Relaxed structures: HfGeO4

In HfGeO4, one O atom in 16 was replaced by H, As or Br. All runs used one cell of 24 atoms, in which the atoms and the lattice relaxed.

HfGeO4 (started in I41/a), relaxed in BEEF-vdW (VASP):
{"group": "C2/c", "cell": {"a": 6.922, "b": 10.645, "c": 4.896, "beta": 134.97}, "sites": [["Ge", "4e", 0, 0.3752, 0.25], ["Hf", "4e", 0, 0.1251, 0.75], ["O", "8f", 0.1744, 0.2938, 0.1544], ["O", "8f", 0.23, 0.0437, 0.3054]]}

H substituting for O in HfGeO4 (I41/a), 1 in 16, spin-polarized, relaxed in HSE06 (our DFT code):
24
Lattice="-2.3967 2.4086 5.1959 2.4136 -2.4913 5.242 4.8624 4.9515 -0.0305" pbc="T T T"
Hf 4.866 4.924 0.007
O 3.735 4.074 1.738
O 1.095 0.821 1.824
Hf 4.831 2.455 2.593
Ge 2.464 4.952 2.594
O 1.622 3.631 3.436
O 3.361 6.231 3.445
O 1.588 -1.374 3.474
O 3.187 1.254 3.491
H 0.838 1.59 4.346
O 4.035 3.479 4.355
Ge 0.046 -0.051 5.128
Hf 2.479 2.47 5.192
O 3.567 5.719 6.045
O 1.306 -0.929 6.12
O 3.549 0.8 6.062
O 1.312 4.037 6.058
O 1.301 1.572 6.9
O 3.558 3.259 6.97
Hf 2.43 0.015 7.784
Ge 0.003 2.346 7.804
O 1.612 1.062 9.579
O 3.303 3.698 9.551
Ge 2.462 2.39 10.394

H substituting for O in HfGeO4 (I41/a), 1 in 16, spin-polarized, relaxed in PBEsol (our DFT code):
24
Lattice="-2.3994 2.4091 5.1834 2.4196 -2.4905 5.2304 4.8592 4.9395 -0.0283" pbc="T T T"
Hf 4.86 4.917 0.014
O 3.728 4.05 1.722
O 1.088 0.837 1.818
Hf 4.831 2.449 2.588
O 1.607 3.605 3.44
O 1.58 -1.368 3.485
O 3.2 1.252 3.491
O 3.372 6.221 3.454
H 0.836 1.541 4.338
O 4.029 3.48 4.331
Ge 0.064 -0.024 5.109
Hf 2.49 2.469 5.176
O 1.313 -0.941 6.121
O 3.549 0.809 6.054
O 1.314 4.017 6.052
O 3.562 5.732 6.053
O 1.305 1.556 6.866
O 3.55 3.261 6.945
Hf 2.427 0.014 7.765
Ge 0.003 2.343 7.774
Ge 4.875 2.452 7.821
O 3.318 3.695 9.514
O 1.607 1.05 9.553
Ge 2.466 2.387 10.373

H substituting for O in HfGeO4 (I41/a), 1 in 16, spin-polarized, relaxed in r2SCAN (our DFT code):
24
Lattice="-2.3979 2.4109 5.2022 2.4154 -2.492 5.2479 4.8628 4.952 -0.0294" pbc="T T T"
Hf 4.866 4.924 0.008
O 3.738 4.072 1.741
O 1.093 0.825 1.828
Hf 4.832 2.453 2.597
O 1.619 3.63 3.44
O 3.361 6.237 3.447
O 1.588 -1.379 3.475
O 3.189 1.255 3.495
H 0.841 1.593 4.358
O 4.034 3.479 4.362
Ge 0.05 -0.047 5.128
Hf 2.48 2.47 5.197
O 1.307 -0.931 6.125
O 3.549 0.803 6.07
O 1.313 4.036 6.066
O 3.569 5.724 6.05
O 1.305 1.571 6.911
O 3.556 3.263 6.979
Hf 2.431 0.016 7.795
Ge 0.002 2.347 7.811
Ge 4.879 2.462 7.844
O 1.61 1.06 9.594
O 3.305 3.702 9.564
Ge 2.462 2.392 10.409

H substituting for O in HfGeO4 (I41/a), 1 in 16, spin-polarized, relaxed in BEEF-vdW (VASP):
24
Lattice="-2.4206 2.4322 5.2647 2.4467 -2.5096 5.3129 4.9133 4.9874 -0.0238" pbc="T T T"
Hf 4.91 4.962 0.018
O 3.776 4.096 1.772
O 1.1 0.85 1.86
Hf 4.884 2.481 2.631
Ge 2.48 4.986 2.639
O 1.594 -1.382 3.518
O 3.24 1.272 3.537
O 1.621 3.63 3.479
O 3.405 6.29 3.49
H 0.881 1.558 4.436
O 4.07 3.497 4.413
Ge 0.058 -0.025 5.186
Hf 2.525 2.498 5.265
O 3.584 0.822 6.139
O 1.342 4.061 6.135
O 3.585 5.792 6.135
O 1.351 -0.938 6.192
O 1.329 1.578 7
O 3.592 3.301 7.072
Hf 2.451 0.018 7.88
Ge 0.008 2.377 7.902
O 1.635 1.048 9.722
O 3.359 3.738 9.687
Ge 2.495 2.41 10.538

As substituting for O in HfGeO4 (I41/a), 1 in 16, spin-polarized, relaxed in HSE06 (our DFT code):
24
Lattice="-1.8946 2.1706 5.192 2.7127 -2.8342 5.8776 5.0593 5.4604 0.0715" pbc="T T T"
O 1.114 0.796 1.66
O 3.941 4.522 2.085
Hf 4.8 2.854 2.923
O 1.684 4.013 3.418
O 3.896 6.772 3.456
O 6.511 3.69 3.714
O 3.874 1.587 4.179
As 1.767 1.162 4.276
O 4.331 3.852 4.866
Ge 0.845 4.589 5.046
Hf -1.822 2.101 5.272
Ge 5.597 4.947 5.451
Hf 3.375 2.363 6.033
O 1.949 3.936 6.332
O 4.444 6.042 6.406
O 1.64 -1.303 6.514
O 4.203 0.54 6.679
O 1.899 1.37 7.419
O 4.237 3.371 7.639
Ge 0.185 1.714 7.762
Hf 2.946 -0.22 8.304
Ge 5.395 2.664 8.827
O 2.312 0.564 10.237
O 4.568 3.268 10.458

As substituting for O in HfGeO4 (I41/a), 1 in 16, spin-polarized, relaxed in PBEsol (our DFT code):
24
Lattice="-1.9101 2.182 5.1696 2.6864 -2.8182 5.8218 5.0511 5.4584 0.0659" pbc="T T T"
O 1.116 0.812 1.624
O 3.945 4.521 2.03
Hf 4.795 2.855 2.888
O 1.681 3.992 3.397
O 3.916 6.742 3.466
O 6.519 3.665 3.74
O 3.847 1.581 4.134
As 1.735 1.214 4.239
O 4.28 3.867 4.797
Ge 0.815 4.596 5.016
Hf 3.189 7.583 5.306
Ge 5.558 4.973 5.399
Hf 3.348 2.383 5.985
O 1.929 3.952 6.316
O 4.383 6.049 6.392
O 1.617 -1.26 6.504
O 4.163 0.563 6.625
O 1.884 1.403 7.355
O 4.215 3.401 7.568
Ge 0.164 1.733 7.74
Hf 2.894 -0.215 8.208
Ge 5.372 2.664 8.756
O 2.25 0.586 10.134
O 4.506 3.304 10.37

As substituting for O in HfGeO4 (I41/a), 1 in 16, spin-polarized, relaxed in r2SCAN (our DFT code):
24
Lattice="-1.9168 2.1868 5.1939 2.6797 -2.8163 5.8397 5.0523 5.4625 0.0635" pbc="T T T"
O 1.113 0.801 1.64
O 3.929 4.527 2.059
Hf 4.791 2.856 2.894
O 1.674 4.014 3.418
O 3.899 6.761 3.464
O 6.519 3.664 3.708
O 3.875 1.59 4.157
As 1.729 1.169 4.269
O 4.291 3.881 4.825
Ge 0.81 4.617 5.034
Hf -1.863 2.138 5.255
Ge 5.535 4.986 5.443
Hf 3.341 2.388 5.997
O 1.917 3.96 6.32
O 4.379 6.061 6.399
O 1.601 -1.263 6.508
O 4.162 0.564 6.647
O 1.861 1.403 7.392
O 4.205 3.393 7.596
Ge 0.149 1.734 7.768
Hf 2.898 -0.2 8.256
Ge 5.359 2.678 8.788
O 2.24 0.612 10.179
O 4.503 3.311 10.408

As substituting for O in HfGeO4 (I41/a), 1 in 16, spin-polarized, relaxed in BEEF-vdW (VASP):
24
Lattice="-1.9205 2.1801 5.253 2.7518 -2.8625 5.954 5.1377 5.5072 0.0662" pbc="T T T"
O 1.11 0.83 1.684
O 4.008 4.535 2.121
Hf 4.873 2.867 2.967
O -1.178 1.341 3.416
O 1.698 4.03 3.452
O 6.591 3.708 3.748
O 3.957 1.588 4.237
As 1.796 1.19 4.327
O 4.379 3.87 4.919
Ge 0.867 4.624 5.118
Hf -1.834 2.116 5.337
Ge 5.688 4.976 5.489
Hf 3.44 2.38 6.103
O 1.986 3.944 6.422
O 4.509 6.107 6.462
O 1.656 -1.347 6.584
O 4.265 0.556 6.769
O 1.939 1.356 7.503
O 4.294 3.388 7.723
Ge 0.193 1.726 7.855
Hf 2.981 -0.22 8.406
Ge 5.481 2.676 8.928
O 2.347 0.544 10.366
O 4.661 3.295 10.595

Br substituting for O in HfGeO4 (I41/a), 1 in 16, spin-polarized, relaxed in HSE06 (our DFT code):
24
Lattice="-2.4879 2.3208 5.3088 2.5234 -2.5965 5.453 5.0568 4.961 -0.1128" pbc="T T T"
O 1.34 0.8 1.664
O 3.764 4.058 1.911
Hf 4.931 2.589 2.662
Ge 2.476 4.918 2.734
O 1.68 -1.408 3.388
O 3.391 1.3 3.52
O 1.637 3.571 3.484
Br 0.71 1.083 4.474
O 4.245 3.437 4.571
Hf -2.341 2.314 5.206
Ge 0.13 4.784 5.198
Hf 2.69 2.393 5.369
Ge 4.839 4.459 5.972
O 1.372 3.9 6.139
O 3.328 5.575 6.069
O 1.61 -1.118 6.237
O 3.777 0.734 6.188
O 3.787 3.215 7.116
O 1.515 1.532 7.152
Hf 2.565 -0.105 7.821
Ge 0.088 2.278 7.955
O 5.881 3.748 8.715
O 1.69 0.979 9.753
O 3.513 3.507 9.8

Br substituting for O in HfGeO4 (I41/a), 1 in 16, spin-polarized, relaxed in PBEsol (our DFT code):
24
Lattice="-2.4632 2.3112 5.274 2.5359 -2.6057 5.4436 5.0559 4.9732 -0.1032" pbc="T T T"
O 1.342 0.813 1.65
O 3.758 4.082 1.884
Hf 4.918 2.601 2.652
Ge 2.462 4.941 2.754
O 1.671 -1.436 3.383
O 3.417 1.296 3.529
O 1.651 3.541 3.493
Br 0.73 1.076 4.455
O 4.26 3.429 4.543
Hf -2.316 2.308 5.183
Ge 0.162 4.769 5.172
Hf 2.712 2.383 5.351
Ge 4.868 4.461 5.961
O 3.348 5.587 6.048
O 1.404 3.886 6.135
O 1.647 -1.104 6.208
O 3.799 0.743 6.184
O 1.535 1.504 7.112
O 3.779 3.221 7.099
Hf 2.592 -0.113 7.81
Ge 0.11 2.262 7.93
O 5.929 3.776 8.676
O 1.71 0.961 9.702
O 3.593 3.466 9.734

Br substituting for O in HfGeO4 (I41/a), 1 in 16, spin-polarized, relaxed in r2SCAN (our DFT code):
24
Lattice="-2.489 2.3227 5.3101 2.5232 -2.5973 5.4531 5.0601 4.9662 -0.1128" pbc="T T T"
O 1.34 0.801 1.663
O 3.768 4.065 1.906
Hf 4.933 2.591 2.662
Ge 2.476 4.925 2.739
O 1.676 -1.412 3.39
O 3.396 1.304 3.521
O 1.638 3.57 3.486
Br 0.709 1.087 4.481
O 4.248 3.44 4.568
Hf -2.342 2.315 5.21
Ge 0.129 4.789 5.198
Hf 2.691 2.397 5.368
Ge 4.842 4.462 5.972
O 1.374 3.903 6.142
O 3.327 5.579 6.067
O 1.61 -1.119 6.236
O 3.777 0.739 6.189
O 3.785 3.221 7.116
O 1.523 1.534 7.158
Hf 2.567 -0.105 7.824
Ge 0.09 2.278 7.96
O 5.884 3.761 8.711
O 1.683 0.984 9.752
O 3.517 3.512 9.796

Br substituting for O in HfGeO4 (I41/a), 1 in 16, spin-polarized, relaxed in BEEF-vdW (VASP):
24
Lattice="-2.2398 2.1718 5.2792 2.7571 -2.9121 5.8609 5.0777 5.1758 -0.0991" pbc="T T T"
O 1.403 0.789 1.779
O 3.799 4.242 2.089
Hf 4.935 2.753 2.711
Ge 2.617 -0.109 2.828
O 1.541 3.748 3.383
O 1.644 -1.479 3.452
O 3.551 1.208 3.721
Br 0.891 1.122 4.695
O 4.463 3.236 4.775
Ge 0.572 4.532 5.074
Hf -1.956 2.087 5.333
Hf 3.125 2.001 5.731
Ge 5.183 4.34 6.079
O 1.733 3.713 6.224
O 3.635 5.521 6.167
O 4.175 0.439 6.512
O 1.915 -1.457 6.574
O 1.86 1.229 7.413
O 4.123 3.135 7.391
Hf 2.866 -0.409 8.24
Ge 5.208 2.314 8.686
O 6.32 3.702 9.086
O 2.059 0.557 10.155
O 4.234 3.102 10.255
